Orthorhombic Y11Mn4In9 from first principles

The starting structure is that of Y11Ni4In9 (Cmmm), with Ni replaced by Mn.

Method
VASP relaxed the atoms and the lattice in PBE, with PBE PAW potentials (Mn_pv, Y_sv, In_d), a 520 eV cutoff, Gaussian smearing of 0.1 eV and 2×2×7 k-points along the computed cell's own vectors. The spins are collinear and spin–orbit coupling is left out, so no moment has an orbital part. An atom's moment is the part within a sphere round it, so the atoms' moments needn't add up to the cell's. In a test, such moments on V to Ni lay typically 0.2 to 0.4 μB from measured ordered moments. In a test, a search of spin orders like the one below ended with antiparallel spins for three in four known antiferromagnets, and with parallel ones for seven in eight ferromagnets.

Computing times, on virtual CPUs of a shared Intel Xeon server
Method | k-points | Work | Runs | Total CPU time
PBE (VASP) | 2×2×7 | 1 cell of 24 atoms, relaxed | 6 | 14 h
A total includes any relaxation, mostly from another method's geometry, and further runs for band edges, spin states, other properties or references, whose cells and meshes can differ.

The PBE formation energy is against the pure elements, each relaxed by the same method, and has no fitted corrections. In a test on known compounds, such values lay typically 0.05 eV per atom from measured enthalpies, and over 0.18 in one case of ten. It doesn't show whether the crystal is stable against other compounds.

Structure
The crystal is orthorhombic (Cmmm). Its 24-atom cell in extended XYZ format, in Å:
24
Lattice="7.3174 -10.9828 0 7.3174 10.9828 0 0 0 3.6941" pbc="T T T"
Mn 5.142 2.165 1.847
Mn 9.493 -2.165 1.847
Mn 5.142 -2.165 1.847
Mn 9.493 2.165 1.847
Y 3.55 3.752 0
Y 11.085 -3.752 0
Y 3.55 -3.752 0
Y 11.085 3.752 0
Y 7.317 -2.842 0
Y 7.317 2.842 0
Y 7.317 -7.422 0
Y 7.317 7.422 0
Y 0 0 0
Y 4.451 0 0
Y 10.184 0 0
In 8.87 -5.16 1.847
In 5.765 5.16 1.847
In 8.87 5.16 1.847
In 5.765 -5.16 1.847
In 2.141 1.588 1.847
In 12.493 -1.588 1.847
In 2.141 -1.588 1.847
In 12.493 1.588 1.847
In 7.317 0 1.847

Spin moments in μB, in the same order of atoms:
PBE: 3.15 3.15 3.15 3.15 −0.17 −0.17 −0.17 −0.17 −0.17 −0.17 −0.02 −0.02 −0.03 −0.17 −0.17 −0.01 −0.01 −0.01 −0.01 −0.01 −0.01 −0.01 −0.01 −0.02

Results
Property | Method and value
Net spin moment of the 24-atom cell | PBE gives 10.76 μB
Formation energy | PBE gives −0.314 eV/atom
Volume | PBE gives 24.74 Å³ per atom

In PBE the state given has parallel spins, and no gap or one of under 0.1 eV. Its spins started with sizes of 4 μB on Mn. The crystal was first relaxed from a start with parallel spins, and two other patterns of signs were then tried at that geometry. The first state is the one given. The nearest other had antiparallel spins that cancel, and lay 47 meV per atom of Mn above it. An order that wasn't tried may lie lower. The relaxation kept the symmetry of the atoms and their starting spins. Any distortions of under 0.02 Å were then averaged out.